Computed properties of MgPbZn3S5 (R3m)

MgPbZn3S5 was built from MgCdZn3S5 (R3m; itself made from ZnS by substitution) by replacing Cd by Pb.

Method
VASP relaxed the cell in LDA, with PBE PAW potentials (Mg, S, Zn, Pb_d), a 450 eV cutoff, Gaussian smearing of 0.02 eV. That geometry also served for rSCAN (VASP). A copy was also relaxed with the machine-learned potential PET-MAD-S 1.6.

Computing times, on virtual CPUs of a shared server
Method | k-points | One run
LDA (VASP) | 8×8×8 | 5.2 min on 1 CPU
rSCAN (VASP) | 8×8×8 | 7.2 min on 6 CPUs
PET-MAD-S 1.6 | n/a | under 1 s on 1 CPU
One run is the wall time to compute the 10-atom cell from scratch, at fixed geometry with those k-points, plus any analysis of its bands, orbitals and charges, which differs between methods.

A machine-learned potential finds that this structure, once disturbed, distorts and gains at least 30 meV per atom. Spin-orbit coupling is left out of the properties listed below, though the crystal holds Pb. The formation energy's elemental references include the S8 molecule.

Structure
The crystal is trigonal, R3m (No. 160, hexagonal axes), with a = 3.840 Å, c = 50.664 Å. Its sites are Mg 3a (0, 0, 0.4639); S 3a (0, 0, 0.3282), 3a (0, 0, 0.9050), 3a (0, 0, 0.5126), 3a (0, 0, 0.7808), 3a (0, 0, 0.0547); Zn 3a (0, 0, 0.8592), 3a (0, 0, 0.7347), 3a (0, 0, 0.0087); Pb 3a (0, 0, 0.2688).

Properties
Property | LDA | PET-MAD-S 1.6 | rSCAN
Band gap (eV) | 0.68 | n/a | 0.98
Formation energy (eV/atom) | −0.858 | −0.996 | n/a
Volume per atom (Å³) | 21.57 | 22.58 | n/a
Harmonic-mean electron mass (m_e) | 0.926 | n/a | 1.070
Highest TO phonon at Γ (cm⁻¹) | n/a | 376 | n/a

In LDA the gap is indirect; the valence edge is mainly S p; the conduction edge is mainly Pb p and S p.

Stability
At 0 K, local-orbital PW91 in the program SIESTA finds a vibration that is very soft or unstable.